Computed properties of ZrPtS2Se2 (C2/m)

ZrPtS2Se2 was derived from TiPtS2Se2 (C2/m; itself made from PtSe2 by substitution) by replacing Ti by Hf, then replacing Hf by Zr.

Method
VASP relaxed the cell in PBE+D3(BJ), with PBE PAW potentials (S, Se, Zr_sv, Pt), a 450 eV cutoff, Gaussian smearing of 0.1 eV.

Computing times, on virtual CPUs of a shared server
Method | k-points | One run
PBE+D3(BJ) (VASP) | 11×8×11 | 4.2 min on 2 CPUs
One run is the wall time to compute the 6-atom cell from scratch, at fixed geometry with those k-points, plus any analysis of its bands, orbitals and charges, which differs between methods.

A machine-learned potential finds that this structure, once disturbed, distorts and gains at least 19 meV per atom. The formation energy's elemental references include the S8 molecule.

Structure
The crystal is monoclinic (C2/m). Its primitive cell in JSON:
{"lattice_angstrom": [[0.0, 3.6824, 0.0], [-3.2394, 0.0, 4.9839], [6.8762, -1.8412, -0.0284]], "species": ["S", "S", "Zr", "Se", "Se", "Pt"], "fractional": [[0.3742, 0.6688, 0.7485], [0.6258, 0.3312, 0.2515], [0.0, 0.0, 0.0], [0.8622, 0.1908, 0.7245], [0.1378, 0.8092, 0.2755], [0.5, 0.5, 0.0]]}

Zr has 4 S at 2.55 and 2 Se at 2.69 Å; Pt has 2 S at 2.43 and 4 Se at 2.56 Å.

Properties
Property | PBE+D3(BJ)
Formation energy (eV/atom) | −0.879
Volume per atom (Å³) | 20.98

It has no band gap in PBE+D3(BJ).